Relaxed structures: ZrTi3O8

A uniaxial stress strained ZrTi3O8 along [100]. Positive strain is tensile. Indices refer to the conventional cell of the ordered crystal (Pm). The atoms and the rest of the lattice relaxed, so that the only stress is the imposed one.

ZrTi3O8 (Pm), -2% uniaxial strain along [100], relaxed in PBEsol (Quantum ESPRESSO):
{"group": "Pm", "cell": {"a": 5.916, "b": 3.775, "c": 9.253, "beta": 90.73}, "sites": [["O", "1a", 0.2255, 0, 0.2272], ["O", "1a", 0.4752, 0, 0.9229], ["O", "1a", 0.7305, 0, 0.2603], ["O", "1a", 0.9409, 0, 0.5692], ["O", "1b", 0.0334, 0.5, 0.4065], ["O", "1b", 0.3001, 0.5, 0.7302], ["O", "1b", 0.5135, 0.5, 0.0883], ["O", "1b", 0.7831, 0.5, 0.7949], ["Ti", "1a", 0.4868, 0, 0.1342], ["Ti", "1a", 0.9915, 0, 0.3549], ["Ti", "1b", 0.5128, 0.5, 0.8746], ["Zr", "1b", 0.0066, 0.5, 0.637]]}

ZrTi3O8 (Pm), -1% uniaxial strain along [100], relaxed in PBEsol (Quantum ESPRESSO):
{"group": "Pm", "cell": {"a": 5.976, "b": 3.778, "c": 9.244, "beta": 90.81}, "sites": [["O", "1a", 0.2459, 0, 0.2363], ["O", "1a", 0.4702, 0, 0.9244], ["O", "1a", 0.7507, 0, 0.2514], ["O", "1a", 0.9368, 0, 0.5666], ["O", "1b", 0.0382, 0.5, 0.4068], ["O", "1b", 0.2797, 0.5, 0.7382], ["O", "1b", 0.5185, 0.5, 0.0887], ["O", "1b", 0.7628, 0.5, 0.7866], ["Ti", "1a", 0.0019, 0, 0.3543], ["Ti", "1a", 0.4972, 0, 0.1352], ["Ti", "1b", 0.5022, 0.5, 0.875], ["Zr", "1b", 0.996, 0.5, 0.6363]]}

ZrTi3O8 (Pm), +1% uniaxial strain along [100], relaxed in PBEsol (Quantum ESPRESSO):
{"group": "Pm", "cell": {"a": 6.097, "b": 3.803, "c": 9.091, "beta": 90.75}, "sites": [["O", "1a", 0.2528, 0, 0.2414], ["O", "1a", 0.4784, 0, 0.9241], ["O", "1a", 0.757, 0, 0.246], ["O", "1a", 0.9478, 0, 0.5672], ["O", "1b", 0.0308, 0.5, 0.404], ["O", "1b", 0.2699, 0.5, 0.7457], ["O", "1b", 0.5127, 0.5, 0.0912], ["O", "1b", 0.7518, 0.5, 0.7792], ["Ti", "1a", 0.0039, 0, 0.3518], ["Ti", "1a", 0.5001, 0, 0.1372], ["Ti", "1b", 0.4999, 0.5, 0.8749], ["Zr", "1b", 0.9948, 0.5, 0.6373]]}

ZrTi3O8 (Pm), +2% uniaxial strain along [100], relaxed in PBEsol (Quantum ESPRESSO):
{"group": "Pm", "cell": {"a": 6.157, "b": 3.814, "c": 9.007, "beta": 90.68}, "sites": [["O", "1a", 0.2551, 0, 0.2431], ["O", "1a", 0.4821, 0, 0.9238], ["O", "1a", 0.759, 0, 0.2441], ["O", "1a", 0.9541, 0, 0.5677], ["O", "1b", 0.0273, 0.5, 0.4024], ["O", "1b", 0.2654, 0.5, 0.7497], ["O", "1b", 0.5109, 0.5, 0.0925], ["O", "1b", 0.7467, 0.5, 0.7752], ["Ti", "1a", 0.0047, 0, 0.3506], ["Ti", "1a", 0.5014, 0, 0.1383], ["Ti", "1b", 0.4988, 0.5, 0.8747], ["Zr", "1b", 0.9944, 0.5, 0.638]]}

ZrTi3O8 (Pm), +2% uniaxial strain along [100], other dimensions held, relaxed in PBEsol (Quantum ESPRESSO):
{"group": "Pm", "cell": {"a": 6.157, "b": 3.79, "c": 9.175, "beta": 90.83}, "sites": [["O", "1a", 0.2589, 0, 0.2425], ["O", "1a", 0.4805, 0, 0.926], ["O", "1a", 0.7628, 0, 0.2453], ["O", "1a", 0.952, 0, 0.5653], ["O", "1b", 0.0339, 0.5, 0.4051], ["O", "1b", 0.2572, 0.5, 0.7543], ["O", "1b", 0.5166, 0.5, 0.0902], ["O", "1b", 0.7383, 0.5, 0.77], ["Ti", "1a", 0.009, 0, 0.3506], ["Ti", "1a", 0.5048, 0, 0.1387], ["Ti", "1b", 0.4956, 0.5, 0.8741], ["Zr", "1b", 0.9905, 0.5, 0.638]]}
